Relaxed structures: MoP

Films of MoP with (11-20) faces were cut to different thicknesses. Each has the bulk's composition, and bare surfaces. The in-plane lattice was held at the bulk's, and all atoms relaxed.

The (11-20) surface of MoP (P-6m2), 6.4 Å film, relaxed in LDA (VASP):
8
Lattice="3.1632 0 0 0 5.5369 0 0 0 17.7856" pbc="T T F"
P 1.582 0.882 6.378
Mo 0 2.654 6.766
Mo 0 0.075 8.096
P 1.582 3.771 8.1
P 1.582 1.003 9.686
Mo 0 2.844 9.69
Mo 0 5.422 11.019
P 1.582 3.651 11.407
